Relaxed structures: Si8CGe7

One point defect at a time was put into Si8CGe7: Si vacancy (site 3 of 4); Si vacancy (site 4 of 4); Si-on-Ge antisite (site 2 of 4). The perfect cell has 32 atoms. Its lattice was held, and the atoms relaxed.

Si8CGe7 (P1), relaxed in r2SCAN (VASP):
32
Lattice="6.0082 2.6931 -0.0007 -6.0082 8.0792 0.0007 1.2006 -2.6931 9.6483" pbc="T T T"
Si -1.558 2.278 0.504
Si -1.558 7.664 0.504
Ge 2.371 6.07 1.088
Ge -3.637 8.763 1.088
Si 0.55 4.533 1.509
Si -5.458 7.226 1.51
Ge 4.856 3.372 2.287
Ge -1.152 6.065 2.287
Si 2.992 2 2.955
Si -3.016 4.693 2.956
Ge 1.161 3.357 3.507
Ge 1.161 8.744 3.507
Si -0.57 1.954 4.242
Si -0.57 7.34 4.242
Ge 3.604 0.655 4.823
Ge -2.404 3.348 4.824
Si 1.771 -0.739 5.408
Si 1.771 4.648 5.408
Ge 0.038 0.664 6.142
Ge 0.038 6.051 6.142
Si 4.218 1.998 6.693
Si -1.791 4.691 6.694
Ge 2.354 3.371 7.359
Ge -3.655 6.064 7.36
Si 0.651 1.84 8.14
Si 0.651 7.227 8.14
Ge 4.837 0.683 8.56
Ge -1.172 3.376 8.561
Si 2.758 -0.416 9.145
Si 2.758 4.97 9.145
C 1.2 0.696 9.647
C 1.2 6.082 9.647

Si8CGe7 (P1), relaxed in PBEsol (GPAW):
32
Lattice="6.0155 2.6983 -0.0004 -6.0155 8.0948 0.0004 1.2024 -2.6983 9.6651" pbc="T T T"
Si -1.552 2.295 0.502
Si -1.552 7.691 0.502
Ge 2.371 6.079 1.078
Ge -3.645 8.777 1.078
Si 0.549 4.538 1.5
Si -5.466 7.237 1.5
Ge 4.863 3.381 2.282
Ge -1.152 6.079 2.282
Si 2.996 2.001 2.954
Si -3.02 4.699 2.955
Ge 1.158 3.365 3.504
Ge 1.158 8.761 3.504
Si -0.57 1.95 4.251
Si -0.57 7.347 4.251
Ge 3.609 0.655 4.832
Ge -2.407 3.354 4.832
Si 1.772 -0.747 5.415
Si 1.772 4.65 5.415
Ge 0.043 0.668 6.162
Ge 0.043 6.064 6.162
Si 4.223 1.999 6.712
Si -1.792 4.697 6.712
Ge 2.356 3.379 7.38
Ge -3.66 6.077 7.38
Si 0.654 1.841 8.167
Si 0.654 7.238 8.167
Ge 4.846 0.681 8.587
Ge -1.17 3.38 8.588
Si 2.754 -0.405 9.164
Si 2.754 4.991 9.164
C 1.202 0.699 9.663
C 1.202 6.095 9.663

A neutral Si vacancy (site 3 of 4) in Si8CGe7 (P1), 32-atom cell, relaxed in r2SCAN (VASP):
31
Lattice="6.0082 2.6931 -0.0007 -6.0082 8.0792 0.0007 1.2006 -2.6931 9.6483" pbc="T T T"
C 0.003 3.358 0.051
Si -1.574 7.61 0.418
Si -1.498 2.198 0.598
Ge 2.384 6.059 1.101
Ge -3.608 8.719 1.251
Si 0.566 4.519 1.545
Ge -1.139 6.079 2.227
Ge 5.05 3.33 2.465
Si -3.1 4.855 2.892
Si 3.101 2.018 3.028
Ge -4.908 6.436 3.324
Ge 1.223 3.375 3.541
Si -0.511 7.469 4.084
Si -0.57 2.041 4.341
Ge -2.466 3.472 4.79
Ge 3.631 0.623 4.871
Si 1.763 -0.728 5.433
Si 1.785 4.678 5.435
Ge 0.04 6.144 6.019
Ge 0.026 0.671 6.208
Si -1.784 4.754 6.67
Si 4.237 1.928 6.757
Ge 2.365 3.295 7.334
Ge -3.683 6.043 7.391
Si 0.637 7.145 8.113
Si 0.628 1.827 8.196
Ge -1.26 3.335 8.519
Ge 4.848 0.588 8.654
Si 2.689 4.91 9.09
Si 2.716 -0.493 9.236
C 1.064 5.786 9.296

A neutral Si vacancy (site 3 of 4) in Si8CGe7 (P1), 32-atom cell, relaxed in PBEsol (GPAW):
31
Lattice="6.0155 2.6983 -0.0004 -6.0155 8.0948 0.0004 1.2024 -2.6983 9.6651" pbc="T T T"
C 0.005 3.352 0.063
Si -1.582 7.654 0.433
Si -1.486 2.196 0.627
Ge 2.392 6.065 1.109
Ge -3.676 8.652 1.282
Si 0.564 4.518 1.546
Ge -1.142 6.091 2.229
Ge 5.095 3.287 2.469
Si -3.135 4.894 2.898
Si 3.101 2.012 3.012
Ge -4.938 6.56 3.214
Ge 1.219 3.37 3.553
Si -0.474 7.52 4.058
Si -0.591 2.036 4.349
Ge -2.481 3.492 4.793
Ge 3.644 0.623 4.874
Si 1.759 -0.744 5.402
Si 1.786 4.683 5.454
Ge 0.047 6.183 6.017
Ge 0.036 0.673 6.227
Si -1.776 4.775 6.682
Si 4.255 1.914 6.783
Ge 2.377 3.289 7.357
Ge -3.689 6.066 7.396
Si 0.64 7.169 8.135
Si 0.638 1.816 8.235
Ge -1.247 3.341 8.54
Ge 4.847 0.577 8.702
Si 2.7 4.922 9.113
Si 2.714 -0.509 9.277
C 1.072 5.802 9.313

A neutral Si vacancy (site 4 of 4) in Si8CGe7 (P1), 32-atom cell, relaxed in r2SCAN (VASP):
31
Lattice="6.0082 2.6931 -0.0007 -6.0082 8.0792 0.0007 1.2006 -2.6931 9.6483" pbc="T T T"
C -0.014 3.38 0.001
Si -1.578 2.272 0.488
Ge -3.655 8.675 0.999
Ge 2.336 6.044 1.123
Si -5.471 7.196 1.441
Si 0.512 4.505 1.492
Ge -1.311 5.962 2.11
Ge 4.883 3.386 2.266
Si 3.043 1.938 2.831
Si -3.051 4.623 3.041
Ge 1.183 3.328 3.475
Ge 1.115 8.731 3.472
Si -0.656 7.298 4.086
Si -0.567 1.948 4.25
Ge 3.596 0.673 4.772
Ge -2.364 3.342 4.975
Si 1.75 -0.706 5.363
Si 1.78 4.613 5.412
Ge 0.01 6.039 6.076
Ge 0.034 0.714 6.188
Si 4.225 1.991 6.68
Si -1.753 4.703 6.926
Ge -3.672 6.105 7.305
Ge 2.394 3.387 7.391
Si 0.68 7.216 8.107
Si 0.642 1.925 8.228
Ge 4.84 0.651 8.539
Ge -1.118 3.511 9.031
Si 2.733 -0.436 9.12
Si 2.768 5.016 9.174
C 1.439 6.257 9.511

A neutral Si vacancy (site 4 of 4) in Si8CGe7 (P1), 32-atom cell, relaxed in PBEsol (GPAW):
31
Lattice="6.0155 2.6983 -0.0004 -6.0155 8.0948 0.0004 1.2024 -2.6983 9.6651" pbc="T T T"
C -0.017 3.392 0.005
Si -1.574 2.291 0.486
Ge -3.601 8.624 0.928
Ge 2.34 6.06 1.118
Si -5.478 7.213 1.435
Si 0.51 4.516 1.492
Ge -1.317 5.99 2.102
Ge 4.891 3.393 2.26
Si 3.053 1.91 2.788
Si -3.05 4.633 3.055
Ge 1.196 3.313 3.463
Ge 1.11 8.754 3.475
Si -0.659 7.3 4.09
Si -0.567 1.942 4.259
Ge 3.604 0.682 4.77
Ge -2.364 3.348 4.999
Si 1.748 -0.699 5.369
Si 1.783 4.603 5.413
Ge 0.003 6.039 6.081
Ge 0.037 0.733 6.224
Si 4.232 1.995 6.693
Si -1.764 4.7 6.963
Ge -3.69 6.119 7.32
Ge 2.402 3.396 7.415
Si 0.666 7.217 8.122
Si 0.634 1.954 8.274
Ge 4.838 0.648 8.562
Si 2.723 -0.432 9.143
Ge -1.117 3.59 9.124
Si 2.782 5.045 9.186
C 1.422 6.255 9.528

A neutral Si-on-Ge antisite (site 2 of 4) in Si8CGe7 (P1), 32-atom cell, relaxed in r2SCAN (VASP):
32
Lattice="6.0082 2.6931 -0.0007 -6.0082 8.0792 0.0007 1.2006 -2.6931 9.6483" pbc="T T T"
C -0.003 3.397 0.006
C -0.002 8.768 0.001
Si -1.561 2.279 0.505
Si -1.551 7.646 0.529
Ge 2.371 6.075 1.096
Ge -3.636 8.759 1.091
Si 0.528 4.555 1.521
Si -5.459 7.224 1.51
Ge 4.855 3.372 2.287
Si -1.148 6.067 2.285
Si -2.985 4.718 2.946
Si 2.986 2.005 2.953
Ge 1.156 3.365 3.508
Ge 1.165 8.737 3.501
Si -0.57 1.955 4.244
Si -0.571 7.317 4.211
Ge 3.606 0.645 4.81
Ge -2.4 3.358 4.822
Si 1.769 -0.744 5.405
Si 1.773 4.655 5.406
Ge 0.038 0.661 6.141
Ge 0.035 6.053 6.136
Si 4.219 1.988 6.685
Si -1.789 4.693 6.702
Ge 2.357 3.368 7.353
Ge -3.657 6.065 7.365
Si 0.65 1.84 8.139
Si 0.647 7.223 8.141
Ge 4.835 0.683 8.561
Ge -1.171 3.374 8.57
Si 2.759 4.965 9.145
Si 2.756 -0.413 9.151

A neutral Si-on-Ge antisite (site 2 of 4) in Si8CGe7 (P1), 32-atom cell, relaxed in PBEsol (GPAW):
32
Lattice="6.0155 2.6983 -0.0004 -6.0155 8.0948 0.0004 1.2024 -2.6983 9.6651" pbc="T T T"
C -0.003 3.406 0.007
C -0.003 8.785 0
Si -1.555 2.297 0.504
Si -1.544 7.672 0.531
Ge 2.37 6.085 1.089
Ge -3.644 8.772 1.081
Si 0.525 4.562 1.513
Si -5.468 7.234 1.499
Ge 4.862 3.381 2.282
Si -1.147 6.081 2.278
Si -2.985 4.729 2.943
Si 2.988 2.006 2.952
Ge 1.152 3.373 3.505
Ge 1.163 8.754 3.498
Si -0.571 7.32 4.215
Si -0.571 1.952 4.253
Ge 3.613 0.643 4.816
Ge -2.402 3.366 4.83
Si 1.771 -0.752 5.413
Si 1.775 4.659 5.413
Ge 0.043 0.664 6.162
Ge 0.038 6.067 6.156
Si 4.225 1.987 6.702
Si -1.791 4.7 6.722
Ge 2.36 3.376 7.373
Ge -3.664 6.079 7.387
Si 0.653 1.841 8.166
Si 0.649 7.234 8.168
Ge 4.844 0.681 8.589
Ge -1.169 3.377 8.598
Si 2.752 -0.402 9.171
Si 2.754 4.985 9.164
